Relaxed structures: Sr3Hf3In2C2

In Sr3Hf3In2C2, every Hf atom was replaced by Sc, Ti or Zr. Each began in the structure of Sr3Hf3In2C2, and the atoms and the lattice relaxed within its symmetry.

Sr3Hf3In2C2 (P-4m2), unstable to distortion according to a learned potential, relaxed in PBEsol (GPAW):
{"group": "P-4m2", "cell": {"a": 4.782, "c": 9.881}, "sites": [["C", "2f", 0.5, 0.5, 0.2184], ["Hf", "1b", 0.5, 0.5, 0], ["Hf", "2g", 0, 0.5, 0.7802], ["In", "1a", 0, 0, 0], ["In", "1d", 0, 0, 0.5], ["Sr", "1c", 0.5, 0.5, 0.5], ["Sr", "2g", 0, 0.5, 0.2635]]}

Sr3Hf3In2C2 (P-4m2), unstable to distortion according to a learned potential, relaxed in LDA (SIESTA):
{"group": "P-4m2", "cell": {"a": 4.726, "c": 9.782}, "sites": [["C", "2f", 0.5, 0.5, 0.2185], ["Hf", "1b", 0.5, 0.5, 0], ["Hf", "2g", 0, 0.5, 0.7806], ["In", "1a", 0, 0, 0], ["In", "1d", 0, 0, 0.5], ["Sr", "1c", 0.5, 0.5, 0.5], ["Sr", "2g", 0, 0.5, 0.265]]}

Sr3Sc3In2C2 (P-4m2), unstable to distortion according to a learned potential, relaxed in PBEsol (GPAW):
{"group": "P-4m2", "cell": {"a": 4.842, "c": 10.126}, "sites": [["C", "2f", 0.5, 0.5, 0.2134], ["In", "1a", 0, 0, 0], ["In", "1d", 0, 0, 0.5], ["Sc", "1b", 0.5, 0.5, 0], ["Sc", "2g", 0, 0.5, 0.7825], ["Sr", "1c", 0.5, 0.5, 0.5], ["Sr", "2g", 0, 0.5, 0.2545]]}

Sr3Sc3In2C2 (P-4m2), unstable to distortion according to a learned potential, relaxed in LDA (SIESTA):
{"group": "P-4m2", "cell": {"a": 4.787, "c": 9.994}, "sites": [["C", "2f", 0.5, 0.5, 0.2144], ["In", "1a", 0, 0, 0], ["In", "1d", 0, 0, 0.5], ["Sc", "1b", 0.5, 0.5, 0], ["Sc", "2g", 0, 0.5, 0.7809], ["Sr", "1c", 0.5, 0.5, 0.5], ["Sr", "2g", 0, 0.5, 0.257]]}

Sr3Zr3In2C2 (P-4m2), unstable to distortion according to a learned potential, relaxed in PBEsol (GPAW):
{"group": "P-4m2", "cell": {"a": 4.811, "c": 9.944}, "sites": [["C", "2f", 0.5, 0.5, 0.2185], ["In", "1a", 0, 0, 0], ["In", "1d", 0, 0, 0.5], ["Sr", "1c", 0.5, 0.5, 0.5], ["Sr", "2g", 0, 0.5, 0.2619], ["Zr", "1b", 0.5, 0.5, 0], ["Zr", "2g", 0, 0.5, 0.7784]]}

Sr3Zr3In2C2 (P-4m2), unstable to distortion according to a learned potential, relaxed in LDA (SIESTA):
{"group": "P-4m2", "cell": {"a": 4.77, "c": 9.858}, "sites": [["C", "2f", 0.5, 0.5, 0.22], ["In", "1a", 0, 0, 0], ["In", "1d", 0, 0, 0.5], ["Sr", "1c", 0.5, 0.5, 0.5], ["Sr", "2g", 0, 0.5, 0.2634], ["Zr", "1b", 0.5, 0.5, 0], ["Zr", "2g", 0, 0.5, 0.7769]]}

Sr3Ti3In2C2 (P-4m2), held on the lattice of Sr3Hf3In2C2, relaxed in r2SCAN (VASP):
{"group": "P-4m2", "cell": {"a": 4.828, "c": 9.958}, "sites": [["C", "2f", 0.5, 0.5, 0.203], ["In", "1a", 0, 0, 0], ["In", "1d", 0, 0, 0.5], ["Sr", "1c", 0.5, 0.5, 0.5], ["Sr", "2g", 0, 0.5, 0.2527], ["Ti", "1b", 0.5, 0.5, 0], ["Ti", "2g", 0, 0.5, 0.7963]]}

Sr3Ti3In2C2 (P-4m2), held on the lattice of Sr3Hf3In2C2, relaxed in PBEsol (GPAW):
{"group": "P-4m2", "cell": {"a": 4.782, "c": 9.881}, "sites": [["C", "2f", 0.5, 0.5, 0.2043], ["In", "1a", 0, 0, 0], ["In", "1d", 0, 0, 0.5], ["Sr", "1c", 0.5, 0.5, 0.5], ["Sr", "2g", 0, 0.5, 0.2525], ["Ti", "1b", 0.5, 0.5, 0], ["Ti", "2g", 0, 0.5, 0.7976]]}

Sr3Ti3In2C2 (P-4m2), held on the lattice of Sr3Hf3In2C2, relaxed in LDA (SIESTA):
{"group": "P-4m2", "cell": {"a": 4.726, "c": 9.782}, "sites": [["C", "2f", 0.5, 0.5, 0.2054], ["In", "1a", 0, 0, 0], ["In", "1d", 0, 0, 0.5], ["Sr", "1c", 0.5, 0.5, 0.5], ["Sr", "2g", 0, 0.5, 0.2545], ["Ti", "1b", 0.5, 0.5, 0], ["Ti", "2g", 0, 0.5, 0.7963]]}
